Relaxed structures: Rb3Sc2AlSb3H3

In Rb3Sc2AlSb3H3, every Rb atom was replaced by Na, K or Cs. Each began in the structure of Rb3Sc2AlSb3H3, and the atoms and the lattice relaxed within its symmetry.

Rb3Sc2AlSb3H3 (R3), relaxed in r2SCAN (our DFT code):
{"group": "R3", "cell": {"a": 8.093, "c": 18.977}, "sites": [["Al", "3a", 0, 0, 0.5217], ["H", "3a", 0, 0, 0.2845], ["H", "3a", 0, 0, 0.6086], ["H", "3a", 0, 0, 0.9532], ["Rb", "9b", 0.0041, 0.3353, 0.3362], ["Sb", "9b", 0.0009, 0.6803, 0.4832], ["Sc", "3a", 0, 0, 0.1849], ["Sc", "3a", 0, 0, 0.8535]]}

Rb3Sc2AlSb3H3 (R3), relaxed in LDA (GPAW):
{"group": "R3", "cell": {"a": 7.958, "c": 17.891}, "sites": [["Al", "3a", 0, 0, 0.5211], ["H", "3a", 0, 0, 0.2873], ["H", "3a", 0, 0, 0.6136], ["H", "3a", 0, 0, 0.9581], ["Rb", "9b", 0.0038, 0.3341, 0.3339], ["Sb", "9b", 0.0015, 0.6791, 0.4826], ["Sc", "3a", 0, 0, 0.1822], ["Sc", "3a", 0, 0, 0.8526]]}

Rb3Sc2AlSb3H3 (R3), relaxed in r2SCAN+SOC (our DFT code):
{"group": "R3", "cell": {"a": 8.092, "c": 18.98}, "sites": [["Al", "3a", 0, 0, 0.1884], ["H", "3a", 0, 0, 0.2752], ["H", "3a", 0, 0, 0.62], ["H", "3a", 0, 0, 0.9509], ["Rb", "9b", 0.0041, 0.3349, 0.0029], ["Sb", "9b", 0.001, 0.6803, 0.1499], ["Sc", "3a", 0, 0, 0.5202], ["Sc", "3a", 0, 0, 0.8514]]}

Rb3Sc2AlSb3H3 (R3), relaxed in MS1 (VASP):
{"group": "R3", "cell": {"a": 8.122, "c": 19.525}, "sites": [["Al", "3a", 0, 0, 0.1888], ["H", "3a", 0, 0, 0.2734], ["H", "3a", 0, 0, 0.6194], ["H", "3a", 0, 0, 0.9496], ["Rb", "9b", 0.004, 0.3351, 0.0043], ["Sb", "9b", 0.0014, 0.6816, 0.1492], ["Sc", "3a", 0, 0, 0.5213], ["Sc", "3a", 0, 0, 0.8516]]}

Rb3Sc2AlSb3H3 (R3), relaxed in HISS+SOC (our DFT code):
{"group": "R3", "cell": {"a": 8.043, "c": 19.278}, "sites": [["Al", "3a", 0, 0, 0.1891], ["H", "3a", 0, 0, 0.2743], ["H", "3a", 0, 0, 0.6183], ["H", "3a", 0, 0, 0.9499], ["Rb", "9b", 0.0041, 0.3354, 0.0044], ["Sb", "9b", 0.0008, 0.6817, 0.149], ["Sc", "3a", 0, 0, 0.5206], ["Sc", "3a", 0, 0, 0.8524]]}

Na3Sc2AlSb3H3 (R3), relaxed in PBEsol (our DFT code):
{"group": "R3", "cell": {"a": 8.108, "c": 13.814}, "sites": [["Al", "3a", 0, 0, 0.5554], ["H", "3a", 0, 0, 0.2654], ["H", "3a", 0, 0, 0.6787], ["H", "3a", 0, 0, 0.9774], ["Na", "9b", 0.081, 0.4058, 0.9879], ["Sb", "9b", 0.0019, 0.6931, 0.4883], ["Sc", "3a", 0, 0, 0.1264], ["Sc", "3a", 0, 0, 0.8324]]}

Na3Sc2AlSb3H3 (R3), relaxed in r2SCAN+SOC (our DFT code):
{"group": "R3", "cell": {"a": 8.164, "c": 13.958}, "sites": [["Al", "3a", 0, 0, 0.5558], ["H", "3a", 0, 0, 0.2644], ["H", "3a", 0, 0, 0.6769], ["H", "3a", 0, 0, 0.978], ["Na", "9b", 0.0843, 0.4109, 0.9884], ["Sb", "9b", 0.0022, 0.6953, 0.4879], ["Sc", "3a", 0, 0, 0.1275], ["Sc", "3a", 0, 0, 0.8331]]}

Na3Sc2AlSb3H3 (R3), relaxed in MS1 (VASP):
{"group": "R3", "cell": {"a": 8.204, "c": 14.053}, "sites": [["Al", "3a", 0, 0, 0.5599], ["H", "3a", 0, 0, 0.2616], ["H", "3a", 0, 0, 0.6798], ["H", "3a", 0, 0, 0.977], ["Na", "9b", 0.0913, 0.4167, 0.9888], ["Sb", "9b", 0.0019, 0.6983, 0.4876], ["Sc", "3a", 0, 0, 0.1247], ["Sc", "3a", 0, 0, 0.8324]]}

Na3Sc2AlSb3H3 (R3), relaxed in HSE06 (our DFT code):
{"group": "R3", "cell": {"a": 8.158, "c": 13.976}, "sites": [["Al", "3a", 0, 0, 0.2237], ["H", "3a", 0, 0, 0.3448], ["H", "3a", 0, 0, 0.6445], ["H", "3a", 0, 0, 0.9292], ["Na", "9b", 0.086, 0.4134, 0.6552], ["Sb", "9b", 0.0025, 0.6967, 0.1544], ["Sc", "3a", 0, 0, 0.5001], ["Sc", "3a", 0, 0, 0.7935]]}

Na3Sc2AlSb3H3 (R3), relaxed in HISS+SOC (our DFT code):
{"group": "R3", "cell": {"a": 8.153, "c": 13.984}, "sites": [["Al", "3a", 0, 0, 0.224], ["H", "3a", 0, 0, 0.3445], ["H", "3a", 0, 0, 0.6447], ["H", "3a", 0, 0, 0.9282], ["Na", "9b", 0.0868, 0.4154, 0.6554], ["Sb", "9b", 0.0029, 0.6979, 0.1544], ["Sc", "3a", 0, 0, 0.5002], ["Sc", "3a", 0, 0, 0.7935]]}

K3Sc2AlSb3H3 (R3), relaxed in PBEsol (our DFT code):
{"group": "R3", "cell": {"a": 7.969, "c": 17.863}, "sites": [["Al", "3a", 0, 0, 0.1889], ["H", "3a", 0, 0, 0.2821], ["H", "3a", 0, 0, 0.6258], ["H", "3a", 0, 0, 0.9559], ["K", "9b", 0.001, 0.3316, 0.0021], ["Sb", "9b", 0.0015, 0.6801, 0.1457], ["Sc", "3a", 0, 0, 0.5191], ["Sc", "3a", 0, 0, 0.8494]]}

K3Sc2AlSb3H3 (R3), relaxed in r2SCAN+SOC (our DFT code):
{"group": "R3", "cell": {"a": 8.016, "c": 18.225}, "sites": [["Al", "3a", 0, 0, 0.5221], ["H", "3a", 0, 0, 0.2882], ["H", "3a", 0, 0, 0.6127], ["H", "3a", 0, 0, 0.9574], ["K", "9b", 0.0003, 0.3357, 0.0031], ["Sb", "9b", 0.0012, 0.6807, 0.4792], ["Sc", "3a", 0, 0, 0.1841], ["Sc", "3a", 0, 0, 0.8531]]}

K3Sc2AlSb3H3 (R3), relaxed in MS1 (VASP):
{"group": "R3", "cell": {"a": 8.029, "c": 18.826}, "sites": [["Al", "3a", 0, 0, 0.5223], ["H", "3a", 0, 0, 0.2881], ["H", "3a", 0, 0, 0.6102], ["H", "3a", 0, 0, 0.9554], ["K", "9b", 0.0007, 0.334, 0.3382], ["Sb", "9b", 0.0006, 0.6813, 0.4782], ["Sc", "3a", 0, 0, 0.186], ["Sc", "3a", 0, 0, 0.8533]]}

K3Sc2AlSb3H3 (R3), relaxed in HSE06 (our DFT code):
{"group": "R3", "cell": {"a": 7.989, "c": 18.578}, "sites": [["Al", "3a", 0, 0, 0.189], ["H", "3a", 0, 0, 0.2779], ["H", "3a", 0, 0, 0.6222], ["H", "3a", 0, 0, 0.9536], ["K", "9b", 0.0001, 0.335, 0.6715], ["Sb", "9b", 0.001, 0.6811, 0.1452], ["Sc", "3a", 0, 0, 0.52], ["Sc", "3a", 0, 0, 0.8516]]}

K3Sc2AlSb3H3 (R3), relaxed in HISS+SOC (our DFT code):
{"group": "R3", "cell": {"a": 7.972, "c": 18.621}, "sites": [["Al", "3a", 0, 0, 0.5224], ["H", "3a", 0, 0, 0.2866], ["H", "3a", 0, 0, 0.6107], ["H", "3a", 0, 0, 0.9551], ["K", "9b", 0.0022, 0.3337, 0.3383], ["Sb", "9b", 0.0009, 0.6819, 0.4786], ["Sc", "3a", 0, 0, 0.1853], ["Sc", "3a", 0, 0, 0.8536]]}

Cs3Sc2AlSb3H3 (R3), relaxed in PBEsol (our DFT code):
{"group": "R3", "cell": {"a": 8.104, "c": 19.491}, "sites": [["Al", "3a", 0, 0, 0.1875], ["Cs", "9b", 0.0067, 0.3367, 0.0022], ["H", "3a", 0, 0, 0.2725], ["H", "3a", 0, 0, 0.6176], ["H", "3a", 0, 0, 0.9479], ["Sb", "9b", 0.001, 0.679, 0.1535], ["Sc", "3a", 0, 0, 0.5207], ["Sc", "3a", 0, 0, 0.8513]]}

Cs3Sc2AlSb3H3 (R3), relaxed in LDA (GPAW):
{"group": "R3", "cell": {"a": 8.021, "c": 18.954}, "sites": [["Al", "3a", 0, 0, 0.1867], ["Cs", "9b", 0.0072, 0.3369, 0.0014], ["H", "3a", 0, 0, 0.2737], ["H", "3a", 0, 0, 0.6196], ["H", "3a", 0, 0, 0.9492], ["Sb", "9b", 0.0012, 0.6784, 0.1534], ["Sc", "3a", 0, 0, 0.5206], ["Sc", "3a", 0, 0, 0.8505]]}

Cs3Sc2AlSb3H3 (R3), relaxed in r2SCAN+SOC (our DFT code):
{"group": "R3", "cell": {"a": 8.166, "c": 20.044}, "sites": [["Al", "3a", 0, 0, 0.1455], ["Cs", "9b", 0.003, 0.3288, 0.9966], ["H", "3a", 0, 0, 0.0636], ["H", "3a", 0, 0, 0.3872], ["H", "3a", 0, 0, 0.7182], ["Sb", "9b", 0.0132, 0.6674, 0.8459], ["Sc", "3a", 0, 0, 0.481], ["Sc", "3a", 0, 0, 0.8123]]}

Cs3Sc2AlSb3H3 (R3), relaxed in MS1 (VASP):
{"group": "R3", "cell": {"a": 8.21, "c": 20.478}, "sites": [["Al", "3a", 0, 0, 0.145], ["Cs", "9b", 0.0016, 0.3291, 0.9956], ["H", "3a", 0, 0, 0.0645], ["H", "3a", 0, 0, 0.387], ["H", "3a", 0, 0, 0.7196], ["Sb", "9b", 0.0142, 0.6669, 0.8465], ["Sc", "3a", 0, 0, 0.4802], ["Sc", "3a", 0, 0, 0.8128]]}

Cs3Sc2AlSb3H3 (R3), relaxed in HSE06 (our DFT code):
{"group": "R3", "cell": {"a": 8.147, "c": 20.2}, "sites": [["Al", "3a", 0, 0, 0.8552], ["Cs", "9b", 0.0064, 0.3373, 0.6708], ["H", "3a", 0, 0, 0.2807], ["H", "3a", 0, 0, 0.6123], ["H", "3a", 0, 0, 0.9367], ["Sb", "9b", 0.0006, 0.6805, 0.8201], ["Sc", "3a", 0, 0, 0.1876], ["Sc", "3a", 0, 0, 0.5193]]}

Cs3Sc2AlSb3H3 (R3), relaxed in HISS+SOC (our DFT code):
{"group": "R3", "cell": {"a": 8.122, "c": 20.156}, "sites": [["Al", "3a", 0, 0, 0.1446], ["Cs", "9b", 0.0026, 0.3289, 0.9958], ["H", "3a", 0, 0, 0.0634], ["H", "3a", 0, 0, 0.3877], ["H", "3a", 0, 0, 0.7192], ["Sb", "9b", 0.0147, 0.6673, 0.8469], ["Sc", "3a", 0, 0, 0.4805], ["Sc", "3a", 0, 0, 0.8121]]}

K3Sc2AlSb3H3 (R3), held on the lattice of Rb3Sc2AlSb3H3, relaxed in r2SCAN (our DFT code):
{"group": "R3", "cell": {"a": 8.092, "c": 18.978}, "sites": [["Al", "3a", 0, 0, 0.5219], ["H", "3a", 0, 0, 0.2853], ["H", "3a", 0, 0, 0.6091], ["H", "3a", 0, 0, 0.9536], ["K", "9b", 0.0027, 0.336, 0.0051], ["Sb", "9b", 0.0008, 0.6803, 0.4805], ["Sc", "3a", 0, 0, 0.1847], ["Sc", "3a", 0, 0, 0.8529]]}

K3Sc2AlSb3H3 (R3), held on the lattice of Rb3Sc2AlSb3H3, relaxed in PBEsol (our DFT code):
{"group": "R3", "cell": {"a": 8.035, "c": 18.598}, "sites": [["Al", "3a", 0, 0, 0.1886], ["H", "3a", 0, 0, 0.2783], ["H", "3a", 0, 0, 0.6217], ["H", "3a", 0, 0, 0.9533], ["K", "9b", 0.0037, 0.3358, 0.6708], ["Sb", "9b", 0.0009, 0.6794, 0.147], ["Sc", "3a", 0, 0, 0.5188], ["Sc", "3a", 0, 0, 0.8505]]}

K3Sc2AlSb3H3 (R3), held on the lattice of Rb3Sc2AlSb3H3, relaxed in r2SCAN+SOC (our DFT code):
{"group": "R3", "cell": {"a": 8.092, "c": 18.977}, "sites": [["Al", "3a", 0, 0, 0.1885], ["H", "3a", 0, 0, 0.2757], ["H", "3a", 0, 0, 0.6203], ["H", "3a", 0, 0, 0.952], ["K", "9b", 0, 0.3308, 0.0052], ["Sb", "9b", 0.0008, 0.6802, 0.1472], ["Sc", "3a", 0, 0, 0.5195], ["Sc", "3a", 0, 0, 0.8514]]}

K3Sc2AlSb3H3 (R3), held on the lattice of Rb3Sc2AlSb3H3, relaxed in MS1 (VASP):
{"group": "R3", "cell": {"a": 8.121, "c": 19.538}, "sites": [["Al", "3a", 0, 0, 0.1888], ["H", "3a", 0, 0, 0.2738], ["H", "3a", 0, 0, 0.6198], ["H", "3a", 0, 0, 0.9503], ["K", "9b", 0.003, 0.3358, 0.6734], ["Sb", "9b", 0.0015, 0.6818, 0.1464], ["Sc", "3a", 0, 0, 0.5208], ["Sc", "3a", 0, 0, 0.8514]]}

K3Sc2AlSb3H3 (R3), held on the lattice of Rb3Sc2AlSb3H3, relaxed in HSE06 (our DFT code):
{"group": "R3", "cell": {"a": 8.066, "c": 19.273}, "sites": [["Al", "3a", 0, 0, 0.5219], ["H", "3a", 0, 0, 0.2841], ["H", "3a", 0, 0, 0.6079], ["H", "3a", 0, 0, 0.952], ["K", "9b", 0.0028, 0.3355, 0.0069], ["Sb", "9b", 0.0007, 0.6807, 0.4798], ["Sc", "3a", 0, 0, 0.1853], ["Sc", "3a", 0, 0, 0.8531]]}

K3Sc2AlSb3H3 (R3), held on the lattice of Rb3Sc2AlSb3H3, relaxed in HISS+SOC (our DFT code):
{"group": "R3", "cell": {"a": 8.044, "c": 19.271}, "sites": [["Al", "3a", 0, 0, 0.1887], ["H", "3a", 0, 0, 0.2743], ["H", "3a", 0, 0, 0.6186], ["H", "3a", 0, 0, 0.9505], ["K", "9b", 0.0004, 0.3312, 0.0069], ["Sb", "9b", 0.0008, 0.6816, 0.1465], ["Sc", "3a", 0, 0, 0.5201], ["Sc", "3a", 0, 0, 0.8521]]}
